Relaxed structures: Hg4S3Se

In Hg4S3Se, a fraction x of the Se atoms was replaced by Te. Every composition used one cell of 16 atoms with 2 of these sites, and the atoms and the lattice relaxed.

Hg4S3Se (Pmn21), relaxed in r2SCAN (VASP):
{"group": "Pmn2_1", "cell": {"a": 8.485, "b": 7.351, "c": 6.936}, "sites": [["Hg", "2a", 0, 0.1783, 0.5153], ["Hg", "2a", 0, 0.8386, 0.0001], ["Hg", "4b", 0.2442, 0.3373, 0.0183], ["S", "2a", 0, 0.171, 0.8877], ["S", "4b", 0.2488, 0.6658, 0.8894], ["Se", "2a", 0, 0.835, 0.3876]]}

Hg4S3Se (Pmn21), relaxed in PBEsol (GPAW):
{"group": "Pmn2_1", "cell": {"a": 8.424, "b": 7.298, "c": 6.876}, "sites": [["Hg", "2a", 0, 0.1782, 0.5157], ["Hg", "2a", 0, 0.8378, 0.0001], ["Hg", "4b", 0.244, 0.3376, 0.0176], ["S", "2a", 0, 0.1706, 0.8881], ["S", "4b", 0.2489, 0.6659, 0.8894], ["Se", "2a", 0, 0.835, 0.388]]}

Hg8S6TeSe (Pm), relaxed in r2SCAN (VASP):
{"group": "Pm", "cell": {"a": 6.998, "b": 8.538, "c": 7.411, "beta": 90.08}, "sites": [["Hg", "1a", 0.5172, 0, 0.804], ["Hg", "1a", 0.9806, 0, 0.1607], ["Hg", "1b", 0.016, 0.5, 0.1764], ["Hg", "1b", 0.5067, 0.5, 0.8467], ["Hg", "2c", 0.0216, 0.2441, 0.6626], ["Hg", "2c", 0.5219, 0.2639, 0.3441], ["S", "1a", 0.8866, 0, 0.8232], ["S", "1b", 0.3859, 0.5, 0.1716], ["S", "2c", 0.3898, 0.2568, 0.667], ["S", "2c", 0.8889, 0.2519, 0.3365], ["Se", "1b", 0.8903, 0.5, 0.8348], ["Te", "1a", 0.3842, 0, 0.1623]]}

Hg8S6TeSe (Pm), relaxed in PBEsol (GPAW):
{"group": "Pm", "cell": {"a": 6.934, "b": 8.475, "c": 7.355, "beta": 90.06}, "sites": [["Hg", "1a", 0.518, 0, 0.8053], ["Hg", "1a", 0.9809, 0, 0.1614], ["Hg", "1b", 0.0167, 0.5, 0.1772], ["Hg", "1b", 0.5061, 0.5, 0.8441], ["Hg", "2c", 0.0206, 0.2444, 0.6625], ["Hg", "2c", 0.5211, 0.2642, 0.3439], ["S", "1a", 0.8874, 0, 0.8239], ["S", "1b", 0.3866, 0.5, 0.1705], ["S", "2c", 0.3898, 0.2561, 0.6671], ["S", "2c", 0.889, 0.2519, 0.3364], ["Se", "1b", 0.8907, 0.5, 0.8352], ["Te", "1a", 0.3846, 0, 0.1626]]}

Hg4S3Te (Pmn21), relaxed in PBEsol (GPAW):
{"group": "Pmn2_1", "cell": {"a": 8.533, "b": 7.405, "c": 6.991}, "sites": [["Hg", "2a", 0, 0.1926, 0.5191], ["Hg", "2a", 0, 0.8452, 0.9859], ["Hg", "4b", 0.2366, 0.3439, 0.0243], ["S", "2a", 0, 0.1771, 0.8862], ["S", "4b", 0.247, 0.6651, 0.8896], ["Te", "2a", 0, 0.8368, 0.3869]]}
